Relaxed structures: Ba2ZnWO6

In Ba2ZnWO6, every W atom was replaced by Mo or Te. Each began in the structure of Ba2ZnWO6, and the atoms and the lattice relaxed within its symmetry.

Ba2ZnWO6 (Fm-3m), relaxed in LDA (GPAW):
{"group": "Fm-3m", "cell": {"a": 8.002}, "sites": [["Ba", "8c", 0.25, 0.25, 0.25], ["O", "24e", 0, 0, 0.2387], ["W", "4a", 0, 0, 0], ["Zn", "4b", 0, 0, 0.5]]}

Ba2ZnMoO6 (Fm-3m), relaxed in LDA (GPAW):
{"group": "Fm-3m", "cell": {"a": 7.979}, "sites": [["Ba", "8c", 0.25, 0.25, 0.25], ["Mo", "4a", 0, 0, 0], ["O", "24e", 0, 0, 0.2385], ["Zn", "4b", 0, 0, 0.5]]}

Ba2ZnTeO6 (Fm-3m), relaxed in LDA (GPAW):
{"group": "Fm-3m", "cell": {"a": 8.018}, "sites": [["Ba", "8c", 0.25, 0.25, 0.25], ["O", "24e", 0, 0, 0.2398], ["Te", "4a", 0, 0, 0], ["Zn", "4b", 0, 0, 0.5]]}
